Relaxed structures: BaSeO3

Films of BaSeO3 were cut with (010) or (100) faces. Each has the bulk's composition, and bare surfaces. The in-plane lattice was held at the bulk's, and all atoms relaxed.

BaSeO3 (P21/m), relaxed in PBEsol (GPAW):
{"group": "P2_1/m", "cell": {"a": 4.672, "b": 5.648, "c": 6.815, "beta": 107.06}, "sites": [["Ba", "2e", 0.3417, 0.25, 0.7067], ["O", "2e", 0.314, 0.75, 0.8839], ["O", "4f", 0.1771, 0.0146, 0.3229], ["Se", "2e", 0.067, 0.25, 0.1587]]}

BaSeO3 (P21/m), relaxed in PBE (CP2K):
{"group": "P2_1/m", "cell": {"a": 4.796, "b": 5.791, "c": 7.133, "beta": 108.16}, "sites": [["Ba", "2e", 0.3462, 0.25, 0.7041], ["O", "2e", 0.3171, 0.75, 0.8866], ["O", "4f", 0.1721, 0.0154, 0.3257], ["Se", "2e", 0.063, 0.25, 0.1649]]}

The (010) surface of BaSeO3 (P21/m), 8.5 Å film, relaxed in PBEsol (GPAW):
15
Lattice="6.8155 -0.0062 0 -1.3663 4.4674 0 0 0 21.3029" pbc="T T F"
O 2.903 4.182 6.649
Se 4.273 4.169 7.636
O 5.872 1.332 8.126
Ba 1.183 2.859 8.061
O 3.619 3.514 9.12
O 2.043 0.706 9.325
Se 1.061 0.213 10.651
Ba 4.533 1.429 10.651
O 0.023 2.995 10.651
O 2.043 0.706 11.978
O 3.619 3.514 12.183
O 5.872 1.332 13.177
Ba 1.183 2.859 13.242
Se 4.273 4.169 13.667
O 2.903 4.182 14.654

The (010) surface of BaSeO3 (P21/m), 8.5 Å film, relaxed in PBE (CP2K):
15
Lattice="7.1327 -0.0536 0 -1.4608 4.5682 0 0 0 21.3029" pbc="T T F"
O 2.941 4.34 6.604
Se 4.373 4.253 7.552
Ba 1.259 2.862 8.021
O 6.175 1.312 8.093
O 3.74 3.563 9.074
O 2.173 0.666 9.3
Se 1.173 0.17 10.651
Ba 4.739 1.437 10.651
O 0.015 3.021 10.651
O 2.173 0.666 12.003
O 3.74 3.563 12.229
O 6.175 1.312 13.21
Ba 1.259 2.862 13.282
Se 4.373 4.253 13.751
O 2.941 4.34 14.699

The (100) surface of BaSeO3 (P21/m), 8.9 Å film, relaxed in PBEsol (GPAW):
20
Lattice="5.6484 0 0 0 6.8155 0 0 0 20.4773" pbc="T T F"
O 4.236 6.563 6.553
Ba 1.412 5.63 6.725
O 0.1 3.401 7.243
O 2.725 3.401 7.243
Se 1.412 2.399 7.675
Se 4.236 0.298 8.164
O 2.9 6.237 8.821
O 5.573 6.237 8.821
O 1.412 2.507 9.391
Ba 4.236 3.781 9.504
Ba 1.412 0.306 10.973
O 4.236 1.579 11.087
O 0.076 4.665 11.656
O 2.749 4.665 11.656
Se 1.412 3.789 12.314
Se 4.236 1.687 12.802
O 2.924 0.685 13.234
O 5.549 0.685 13.234
Ba 4.236 5.272 13.752
O 1.412 4.339 13.924

The (100) surface of BaSeO3 (P21/m), 8.9 Å film, relaxed in PBE (CP2K):
20
Lattice="5.7919 0 0 0 7.1327 0 0 0 20.4773" pbc="T T F"
O 4.344 6.805 6.453
Ba 1.448 5.826 6.648
O 0.111 3.555 7.213
O 2.785 3.555 7.213
Se 1.448 2.529 7.635
Se 4.344 0.231 8.089
O 2.978 6.484 8.773
O 5.709 6.484 8.773
O 1.448 2.589 9.382
Ba 4.344 3.967 9.518
Ba 1.448 0.309 10.959
O 4.344 1.688 11.096
O 0.082 4.925 11.705
O 2.813 4.925 11.705
Se 1.448 4.045 12.388
Se 4.344 1.747 12.843
O 3.007 0.721 13.264
O 5.681 0.721 13.264
Ba 4.344 5.583 13.829
O 1.448 4.604 14.024
